Relaxed structures: Yb3Pt4

One point defect at a time was put into Yb3Pt4: Pt vacancy (site 1 of 3); Pt vacancy (site 2 of 3). The perfect cell has 28 atoms. Its lattice was held, and the atoms relaxed.

A neutral Pt vacancy (site 1 of 3) in Yb3Pt4 (R-3), 28-atom cell, relaxed in r2SCAN (doubtful):
{"group": "R-3", "cell": {"a": 13.082, "c": 11.272}, "sites": [["Pt", "3b", 0, 0, 0.5], ["Pt", "6c", 0, 0, 0.2541], ["Pt", "18f", 0.0521, 0.7807, 0.1383], ["Pt", "18f", 0.0555, 0.78, 0.64], ["Yb", "18f", 0.0425, 0.8378, 0.8801], ["Yb", "18f", 0.045, 0.8337, 0.3817]]}

A neutral Pt vacancy (site 1 of 3) in Yb3Pt4 (R-3), 28-atom cell, relaxed in PBEsol:
{"group": "R-3", "cell": {"a": 12.924, "c": 11.211}, "sites": [["Pt", "3b", 0, 0, 0.5], ["Pt", "6c", 0, 0, 0.2547], ["Pt", "18f", 0.0515, 0.7799, 0.14], ["Pt", "18f", 0.0567, 0.7824, 0.6414], ["Yb", "18f", 0.0424, 0.8378, 0.8818], ["Yb", "18f", 0.0464, 0.8338, 0.3827]]}

A neutral Pt vacancy (site 2 of 3) in Yb3Pt4 (R-3), 28-atom cell, relaxed in r2SCAN (doubtful):
{"group": "R-3", "cell": {"a": 13.082, "c": 11.272}, "sites": [["Pt", "3b", 0, 0, 0.5], ["Pt", "6c", 0, 0, 0.257], ["Pt", "18f", 0.0536, 0.7809, 0.8907], ["Pt", "18f", 0.0543, 0.7796, 0.3881], ["Yb", "18f", 0.0425, 0.8372, 0.1322], ["Yb", "18f", 0.0469, 0.8339, 0.6307]]}

A neutral Pt vacancy (site 2 of 3) in Yb3Pt4 (R-3), 28-atom cell, relaxed in PBEsol:
{"group": "R-3", "cell": {"a": 12.924, "c": 11.211}, "sites": [["Pt", "3b", 0, 0, 0.5], ["Pt", "6c", 0, 0, 0.2572], ["Pt", "18f", 0.0537, 0.78, 0.8904], ["Pt", "18f", 0.054, 0.7816, 0.3884], ["Yb", "18f", 0.0433, 0.838, 0.1314], ["Yb", "18f", 0.0468, 0.8329, 0.6315]]}
